Relaxed structures: In2GaAl3N6

In In2GaAl3N6, every Al atom was replaced by B, Sc or Sb. Each began in the structure of In2GaAl3N6, and the atoms and the lattice relaxed within its symmetry.

In2GaSc3N6 (Cm), held on the lattice of In2GaAl3N6, relaxed in PBEsol (VASP):
{"group": "Cm", "cell": {"a": 12.029, "b": 3.245, "c": 7.714, "beta": 104.85}, "sites": [["Ga", "2a", 0.3834, 0, 0.2761], ["In", "2a", 0.0466, 0, 0.615], ["In", "2a", 0.1062, 0, 0.2245], ["N", "2a", 0.1071, 0.5, 0.0632], ["N", "2a", 0.153, 0.5, 0.6799], ["N", "2a", 0.2673, 0, 0.3968], ["N", "2a", 0.3296, 0, 0.0283], ["N", "2a", 0.4158, 0.5, 0.747], ["N", "2a", 0.4681, 0.5, 0.3428], ["Sc", "2a", 0.235, 0.5, 0.943], ["Sc", "2a", 0.2761, 0.5, 0.5469], ["Sc", "2a", 0.4517, 0, 0.8964]]}
